TaNiAl (P-6m2)

This crystal was modelled from TaNiGa (P-6m2) by replacing Ga by Al.

How was it computed?
Our DFT code relaxed the cell in r2SCAN, with our DFT code's soft PAW datasets, plane waves to 500 eV, Gaussian smearing of 0.1 eV. That geometry also served for the hybrid HSE06 (our DFT code) and RPA@r2SCAN (VASP). A copy was also relaxed with PBEsol (our DFT code).

Computing times, on virtual CPUs of a shared AMD EPYC server
Method | k-points | One run
r2SCAN (our DFT code) | 10×10×13 | 23 s on 1 CPU
r2SCAN (VASP) | 10×10×13 | not given
PBEsol (our DFT code) | 10×10×13 | 19 s on 1 CPU
r2SCAN+rVV10 (VASP) | 10×10×13 | not given
OFR2 (VASP) | 10×10×13 | not given
HSE06 (our DFT code) | 8×8×11 | 45 s on 2 CPUs
RPA@r2SCAN (VASP) | n/a | not given
One run is the wall time to compute the 3-atom cell from scratch, at fixed geometry with those k-points, plus any analysis of its bands, orbitals and charges, which differs between methods. The RPA's time for a cell covers about twenty starts of its program, on the primitive cell and several k-meshes, which count as one run.

The properties listed below are for a state with no moment on Ni. The RPA's numerical error is about 5 meV per atom in a crystal with a clear gap and 15 in one without, or at times three times that, so it doesn't resolve smaller differences. Its formation energies count from magnetic elements whose own energies can be 0.1 to 0.2 eV per atom off. HSE06 tends to make a metal's bands too wide and its moments too large, so a GGA is often nearer to measurement. The density of states is a broadened average over interpolated bands, and can be 20% or more from the value at the Fermi level itself.

What does the calculation predict?
Property | Method and value
Formation energy (eV/atom) | r2SCAN gives −0.310, PBEsol gives −0.300, RPA@r2SCAN gives −0.293
Volume per atom (Å³) | r2SCAN gives 14.30, PBEsol gives 14.15
Bulk modulus (GPa) | PBEsol gives 187
Density of states at E_F (states/eV per atom) | r2SCAN gives 0.80, HSE06 gives 0.59, PBEsol gives 0.81
Shear modulus (GPa) | PBEsol gives 84
Debye temperature from elasticity (K) | PBEsol gives 391

It has no band gap in r2SCAN, and the states at the Fermi level are mainly Ni d and Ta d. It has none in HSE06 either.

What is known of its stability?
At 0 K, PBEsol finds no imaginary vibration at the zone centre.

Where are the atoms?
The crystal is hexagonal (P-6m2). Its primitive cell in fractional coordinates:
a, b, c = 4.159, 4.159, 2.864 Å; α, β, γ = 90°, 90°, 120°
Ni 0.3333 0.6667 0.5
Al 0.6667 0.3333 0.5
Ta 0 0 0